Orthorhombic YInPb2O7 from first principles

This crystal was derived from Y2Ir2O7 (Fd-3m) by replacing 50% of the Y by In in an ordered pattern, then replacing Ir by Ru, then replacing Ru by Pb.

Structure relaxed by r2SCAN in our DFT code. Also run on that structure: G0W0@HSE06 (VASP). Relaxed separately: PBEsol (our DFT code).

Computing times, on virtual CPUs of a shared AMD EPYC server
Method | k-points | One run
r2SCAN (our DFT code) | 6×6×6 | 1.7 min on 2 CPUs
r2SCAN (VASP) | 6×6×6 | not given
PBEsol (our DFT code) | 6×6×6 | 2.1 min on 1 CPU
r2SCAN-L (VASP) | 6×6×6 | not given
r2SCAN+rVV10 (our DFT code) | 6×6×6 | 48 s on 2 CPUs
HSEsol (VASP) | 3×3×3 | not given
HSE06 (our DFT code) | 6×6×6 | 56 s on 16 CPUs
G0W0@HSE06 (VASP) | 2×2×2 | not given
evGW0@r2SCAN (VASP) | 2×2×2 | not given
One run is the wall time to compute the 22-atom cell from scratch, at fixed geometry with those k-points, plus any analysis of its bands, orbitals and charges, which differs between methods.

The G0W0@HSE06 gap is rough, as its basis and k-mesh aren't fully converged. Spin-orbit coupling is left out of the properties listed below, though the crystal holds Pb.

{"space_group": "Imma (No. 74)", "abc_angstrom": [7.443, 7.53, 10.592], "angles": [90, 90, 90], "sites": [["O", "4e", 0, 0.25, 0.3645], ["O", "16j", 0.2247, 0.526, 0.1254], ["O", "4e", 0, 0.25, 0.0973], ["O", "4e", 0, 0.25, 0.6473], ["In", "4c", 0.25, 0.25, 0.25], ["Y", "4b", 0, 0, 0.5], ["Pb", "4d", 0.25, 0.25, 0.75], ["Pb", "4a", 0, 0, 0]]}

Property | r2SCAN | G0W0@HSE06 | PBEsol
Band gap (eV) | 0.70 | 1.64 | 0.26
Formation energy (eV/atom) | −1.768 | n/a | −1.626
Volume per atom (Å³) | 13.49 | n/a | 13.46
Bulk modulus (GPa) | n/a | n/a | 149
Harmonic-mean electron mass (m_e) | 0.202 | n/a | n/a

In r2SCAN the gap is direct; the valence edge is mainly O p; the conduction edge is mainly O p, Pb s and O s. The self-consistent evGW0@r2SCAN in the program VASP gives a band gap of 1.18 eV.

At 0 K, PBEsol finds no imaginary vibration at the zone centre, though the hybrid HSE06 in our DFT code finds it unstable, with imaginary vibration at the zone centre (down to 42i cm⁻¹).